Ni3AgCuIn (P3m1)

The starting structure is that of Ni2In (P6_3/mmc), with 1/2 of the In replaced by Ag and 1/4 of the Ni replaced by Cu in one ordered arrangement.

The geometry is from PBEsol (VASP, 500 eV cutoff) under symmetry constraints. Values from the machine-learned potential MACE-MPA-0 follow a separate relaxation.

Computing times, on virtual CPUs of a shared server
Method | k-points | One run
PBEsol (VASP) | 10×10×7 | 2.2 min on 1 CPU
MACE-MPA-0 | n/a | under 1 s on 1 CPU
One run is the wall time to compute the 6-atom cell from scratch, at fixed geometry with those k-points, plus any analysis of its bands, orbitals and charges, which differs between methods.

A machine-learned potential finds that this structure, once disturbed, distorts and gains at least 14 meV per atom. The density of states is a broadened average over interpolated bands, and can be 20% or more from the value at the Fermi level itself. The properties listed below are for a state with no moment on Ni.

data_Ni3AgCuIn
_symmetry_space_group_name_H-M 'P3m1'
_symmetry_Int_Tables_number 156
_cell_length_a 4.182
_cell_length_b 4.182
_cell_length_c 5.16
_cell_angle_alpha 90
_cell_angle_beta 90
_cell_angle_gamma 120
loop_
_atom_site_label
_atom_site_fract_x
_atom_site_fract_y
_atom_site_fract_z
Ni1 0 0 0.5023
Ni2 0.6667 0.3333 0.8423
Ni3 0.3333 0.6667 0.1538
Cu1 0 0 0.0094
Ag1 0.6667 0.3333 0.3261
In1 0.3333 0.6667 0.6662

Formation energy (eV/atom): PBEsol gives 0.045, MACE-MPA-0 gives 0.081
Volume per atom (Å³): PBEsol gives 13.02, MACE-MPA-0 gives 13.76
Density of states at E_F (states/eV per atom): PBEsol gives 0.53

It has no band gap in PBEsol, and the states at the Fermi level are mainly Ni d.

At 0 K, MACE-MPA-0 finds almost no stiffness against one strain. In PBEsol it is unstable against its elements.